Tetragonal LaPbAlTiO6 from first principles

LaPbAlTiO6 was built from LaPbAlTiO6 (F-43m) by rearranging the Al and Ti atoms into a pattern of space group P42/mmc.

Method
The geometry is from r2SCAN (VASP, 520 eV cutoff) under symmetry constraints. Single-point runs followed with the hybrid HSE06 (VASP). Values from PBEsol (VASP) follow a separate relaxation.

Computing times, on virtual CPUs of a shared Intel Xeon server
Method | k-points | One run
r2SCAN (VASP) | 4×4×3 | 5.8 min on 2 CPUs
PBEsol (VASP) | 4×4×3 | 4.7 min on 1 CPU
SCAN (VASP) | 4×4×3 | 9.1 min on 1 CPU
HSE06 (VASP) | 2×2×2 | 4.9 min on 8 CPUs
One run is the wall time to compute the 20-atom cell from scratch, at fixed geometry with those k-points, plus any analysis of its bands, orbitals and charges, which differs between methods.

A machine-learned potential finds that this structure, once disturbed, distorts and gains at least 8 meV per atom. Spin-orbit coupling is left out of the properties listed below, though the crystal holds Pb.

Properties
Band gap (eV): r2SCAN gives 2.52, HSE06 gives 3.42, PBEsol gives 2.18
Formation energy (eV/atom): r2SCAN gives −3.093, PBEsol gives −2.898
Volume per atom (Å³): r2SCAN gives 11.54, PBEsol gives 11.41
Harmonic-mean hole mass (m_e): r2SCAN gives 0.89, PBEsol gives 0.86

In r2SCAN the gap is indirect; the valence edge is mainly O p and Pb s; the conduction edge is mainly Ti d.

Stability
At 0 K, the machine-learned potential MACE-MPA-0 finds it unstable, with imaginary vibration at the zone centre (down to 134i cm⁻¹). In r2SCAN another ordering, of space group I-4m2, lies 13 meV/atom lower.

Structure
Tetragonal, P42/mmc (No. 131), with a = 5.445 Å, c = 7.788 Å
O 2a (0, 0, 0), 2b (1/2, 1/2, 0), 8n (0.248, 0.248, 1/4)
Al 2e (0, 0, 1/4)
Ti 2f (1/2, 1/2, 1/4)
La 2c (0, 1/2, 0)
Pb 2d (1/2, 0, 0)

Ti has 6 O at 1.94 to 1.95 Å; Al has 6 O at 1.91 to 1.95 Å.